Orthorhombic Tm4Fe4Ge7 from first principles

The starting structure is that of Co4Zr4Ge7 (I4/mmm), with Zr replaced by Tm, and Co replaced by Fe.

VASP relaxed the atoms and the lattice in PBE, with PBE PAW potentials (Fe_pv, Ge_d, Tm_3), a 520 eV cutoff, Gaussian smearing of 0.1 eV and 5×5×5 k-points along the computed cell's own vectors. The spins are collinear and spin–orbit coupling is left out, so no moment has an orbital part. An atom's moment is the part within a sphere round it, so the atoms' moments needn't add up to the cell's. In a test, such moments on V to Ni lay typically 0.2 to 0.4 μB from measured ordered moments. In a test, a search of spin orders like the one below ended with antiparallel spins for three in four known antiferromagnets, and with parallel ones for seven in eight ferromagnets.

Computing times, on virtual CPUs of a shared Intel Xeon server
Method | k-points | Work | Runs | Total CPU time
PBE (VASP) | 5×5×5 | 1 cell of 30 atoms, relaxed | 6 | 16 h
A total includes any relaxation, mostly from another method's geometry, and further runs for band edges, spin states, other properties or references, whose cells and meshes can differ.

The relaxed crystal lies within 0.1 Å of the higher symmetry I4/mmm. In a test of crystals so near a higher symmetry, about one in twenty had stopped over 1 meV per atom short of its minimum. The 4f electrons of Tm are frozen in the core, as in Tm³⁺, so no computed moment includes theirs. By Hund's rules the free ion has 7 μB, from spin and orbit together, and a crystal's field can lower that. The PBE formation energy is against the pure elements, each relaxed by the same method, and has no fitted corrections. In a test on known compounds, such values lay typically 0.05 eV per atom from measured enthalpies, and over 0.18 in one case of ten. It doesn't show whether the crystal is stable against other compounds.

Net spin moment of the 30-atom cell, without the 4f electrons of Tm: PBE gives 5.83 μB
Formation energy: PBE gives −0.535 eV/atom
Volume: PBE gives 16.83 Å³ per atom

In PBE the state given has antiparallel spins that don't cancel, and no gap or one of under 0.1 eV. Its spins started with sizes of 3 μB on Fe. The crystal was first relaxed from a start with parallel spins, and two other patterns of signs were then tried at that geometry. The lower lay 1 meV per atom of Fe below the first state, so it was relaxed in its turn and is the one given. The first had parallel spins, with a net moment of 11.72 μB for this cell. So small a difference leaves the true order open. The relaxation kept the symmetry of the atoms and their starting spins. Any distortions of under 0.02 Å were then averaged out. The crystal started in the space group I4/mmm and ended in Fmm2. That change may belong to this one state at 0 K, and need not be seen in a sample.

The crystal is orthorhombic, Fmm2 (No. 42), with a = 5.314 Å, b = 19.508 Å, c = 19.483 Å. These and the sites are of the conventional cell, and the computed one has 30 atoms.

Element | Site | Position | Spin moment in PBE, without the 4f electrons of Tm (μB)
Fe | 8b | 1/4, 1/4, 0.3975 | 1.71
Fe | 16e | 0.2513, 0.1033, 0.2497 | 1.64
Fe | 8b | 1/4, 1/4, 0.1031 | −1.65
Ge | 4a | 0, 0, 0.2908 | −0.04
Ge | 8c | 0, 0.2917, 0.0003 | 0.00
Ge | 4a | 0, 0, 0.7087 | −0.05
Ge | 8c | 0, 0.1469, 0.1467 | 0.00
Ge | 8c | 0, 0.3531, 0.3532 | −0.07
Ge | 8c | 0, 0.2953, 0.2050 | 0.00
Ge | 8c | 0, 0.2038, 0.2955 | −0.06
Ge | 8d | 0.2496, 0, 0.4999 | 0.00
Tm | 4a | 0, 0, 0.1402 | −0.08
Tm | 8c | 0, 0.3597, 0.4998 | 0.00
Tm | 4a | 0, 0, 0.8592 | −0.11
Tm | 8c | 0, 0.4012, 0.0991 | 0.01
Tm | 8c | 0, 0.0987, 0.4010 | −0.10